Relaxed structures: AgAlO2

In AgAlO2 at 4.5 GPa, every Ag atom was replaced by Li, Na, Cu or Au. Each began in the structure of AgAlO2, and the atoms and the lattice relaxed at 4.5 GPa within its symmetry.

LiAlO2 (R3m), at 4.5 GPa, relaxed in PBE (Quantum ESPRESSO):
{"group": "R3m", "cell": {"a": 2.817, "c": 15.308}, "sites": [["Al", "3a", 0, 0, 0.0023], ["Li", "3a", 0, 0, 0.8481], ["O", "3a", 0, 0, 0.2612], ["O", "3a", 0, 0, 0.7293]]}

NaAlO2 (R3m), at 4.5 GPa, relaxed in PBE (Quantum ESPRESSO):
{"group": "R3m", "cell": {"a": 2.878, "c": 17.244}, "sites": [["Al", "3a", 0, 0, 0.9986], ["Na", "3a", 0, 0, 0.154], ["O", "3a", 0, 0, 0.278], ["O", "3a", 0, 0, 0.7284]]}

CuAlO2 (R3m), at 4.5 GPa, relaxed in PBE (Quantum ESPRESSO):
{"group": "R3m", "cell": {"a": 2.816, "c": 16.853}, "sites": [["Al", "3a", 0, 0, 0.0026], ["Cu", "3a", 0, 0, 0.8393], ["O", "3a", 0, 0, 0.2736], ["O", "3a", 0, 0, 0.7255]]}

AuAlO2 (R3m), at 4.5 GPa, relaxed in PBE (Quantum ESPRESSO):
{"group": "R3m", "cell": {"a": 2.863, "c": 18.778}, "sites": [["Al", "3a", 0, 0, 0.0017], ["Au", "3a", 0, 0, 0.8356], ["O", "3a", 0, 0, 0.2836], ["O", "3a", 0, 0, 0.7201]]}
